Computed properties of NiCuC4 (Pmm2)

NiCuC4 was derived from RuCuC4 (Pmm2; itself made from RuB2 by substitution) by replacing Ru by Ni.

How was it computed?
VASP relaxed the cell in PBEsol, with PBE PAW potentials (C, Ni, Cu), a 520 eV cutoff, Gaussian smearing of 0.1 eV. A copy was also relaxed with the machine-learned potential PET-OMat-S.

Computing times, on virtual CPUs of a shared server
Method | k-points | One run
PBEsol (VASP) | 14×8×7 | 1.9 min on 1 CPU
PET-OMat-S | n/a | under 1 s on 1 CPU
One run is the wall time to compute the 6-atom cell from scratch, at fixed geometry with those k-points, plus any analysis of its bands, orbitals and charges, which differs between methods.

The density of states is a broadened average over interpolated bands, and can be 20% or more from the value at the Fermi level itself. The properties listed below are for a state with no moment on Ni. The formation energy's elemental references include diamond-cubic C.

What does the calculation predict?
Property | Method and value
Formation energy (eV/atom) | PBEsol gives 0.364, PET-OMat-S gives 0.305
Volume per atom (Å³) | PBEsol gives 9.09, PET-OMat-S gives 10.19
Bulk modulus (GPa) | PET-OMat-S gives 98
Density of states at E_F (states/eV per atom) | PBEsol gives 0.34

It has no band gap in PBEsol, and the states at the Fermi level are mainly Ni d.

What is known of its stability?
At 0 K, PET-OMat-S finds no imaginary vibration in a supercell of 48 atoms. In PBEsol it is unstable against its elements.

Where are the atoms?
The crystal is orthorhombic (Pmm2). Its primitive cell in JSON:
{"lattice_angstrom": [[-2.476, 0.0, 0.0], [0.0, -4.2465, 0.0], [0.0, 0.0, 5.1865]], "species": ["C", "C", "C", "C", "Cu", "Ni"], "fractional": [[0.0, 0.1679, 0.4762], [0.5, 0.3337, 0.5037], [0.0, 0.8321, 0.4762], [0.5, 0.6663, 0.5037], [0.5, 0.5, 0.9434], [0.0, 0.0, 0.0968]]}